Relaxed structures: GeBiSbTe4

In GeBiSbTe4, every Bi atom was replaced by Sc, Ga or In. Each began in the structure of GeBiSbTe4, and the atoms and the lattice relaxed within its symmetry.

GeBiSbTe4 (R3m), unstable to distortion according to a learned potential, relaxed in rVV10:
{"group": "R3m", "cell": {"a": 4.402, "c": 40.859}, "sites": [["Bi", "3a", 0, 0, 0.8584], ["Ge", "3a", 0, 0, 0.9992], ["Sb", "3a", 0, 0, 0.1372], ["Te", "3a", 0, 0, 0.2964], ["Te", "3a", 0, 0, 0.4273], ["Te", "3a", 0, 0, 0.5689], ["Te", "3a", 0, 0, 0.7126]]}

GeScSbTe4 (R3m), relaxed in rVV10:
{"group": "R3m", "cell": {"a": 4.265, "c": 41.61}, "sites": [["Ge", "3a", 0, 0, 0.0001], ["Sb", "3a", 0, 0, 0.8577], ["Sc", "3a", 0, 0, 0.1449], ["Te", "3a", 0, 0, 0.2825], ["Te", "3a", 0, 0, 0.4425], ["Te", "3a", 0, 0, 0.5709], ["Te", "3a", 0, 0, 0.7014]]}

GeInSbTe4 (R3m), held on the lattice of GeBiSbTe4, relaxed in rVV10:
{"group": "R3m", "cell": {"a": 4.401, "c": 40.864}, "sites": [["Ge", "3a", 0, 0, 0.9993], ["In", "3a", 0, 0, 0.8593], ["Sb", "3a", 0, 0, 0.1398], ["Te", "3a", 0, 0, 0.2965], ["Te", "3a", 0, 0, 0.4295], ["Te", "3a", 0, 0, 0.5633], ["Te", "3a", 0, 0, 0.7124]]}
